CsThS2F (P21/m)

The starting structure is a calculated one from the Alexandria database (agm005001351).

VASP relaxed the cell in r2SCAN, with PBE PAW potentials (F, S, Cs_sv, Th), a 520 eV cutoff, Gaussian smearing of 0.02 eV. A copy was also relaxed with the hybrid HSE06 (VASP), PBEsol (VASP) and the machine-learned potential PET-MAD-S 1.6.

Computing times, on virtual CPUs of a shared Intel Xeon server
Method | k-points | One run
r2SCAN (VASP) | 4×7×3 | 8.2 min on 8 CPUs
PBEsol (VASP) | 4×7×3 | 5 min on 2 CPUs
SCAN (VASP) | 4×7×3 | 8 min on 4 CPUs
HSE06 (VASP) | 2×4×2 | 8.9 min on 16 CPUs
HSEsol (VASP) | 2×4×2 | 4.1 min on 16 CPUs
PET-MAD-S 1.6 | n/a | under 1 s on 1 CPU
One run is the wall time to compute the 10-atom cell from scratch, at fixed geometry with those k-points, plus any analysis of its bands, orbitals and charges, which differs between methods. Semilocal runs correct the energies, forces and stresses of HSE06 (VASP) for a coarse k-mesh, and a single run's time leaves them out.

Spin-orbit coupling is left out of the properties listed below, though the crystal holds Th. The formation energy's elemental references include the S8 molecule. The HSE06 k-mesh is coarse, which can put its gap about 0.05 eV off.

The crystal is monoclinic (P21/m). Its primitive cell in POSCAR format:
CsThS2F
1.0
8.3744 0 -0.0112
0 4.2207 0
-2.8391 0 9.0035
F S Cs Th
2 4 2 2
Direct
0.0471 0.75 0.7704
0.9529 0.25 0.2296
0.6708 0.75 0.9691
0.3292 0.25 0.0309
0.6705 0.75 0.3608
0.3295 0.25 0.6392
0.2125 0.75 0.3057
0.7875 0.25 0.6943
0.32 0.75 0.8236
0.68 0.25 0.1764

Th has 1 F at 2.19 and 5 S at 2.75 to 2.86 Å.

At 0 K, PBEsol finds no imaginary vibration at the zone centre.

Property | r2SCAN | HSE06 | PBEsol | PET-MAD-S 1.6
Band gap (eV) | 3.42 | 3.96 | 2.89 | n/a
Formation energy (eV/atom) | −2.650 | −2.533 | −2.367 | −2.704
Volume per atom (Å³) | 31.81 | 32.05 | 30.70 | 31.96
Bulk modulus (GPa) | n/a | n/a | 26 | 24
Shear modulus (GPa) | n/a | n/a | 10 | 11
Debye temperature from elasticity (K) | n/a | n/a | 156 | 159

In r2SCAN the gap is nearly direct; the valence edge is mainly S p; the conduction edge is mainly Th d.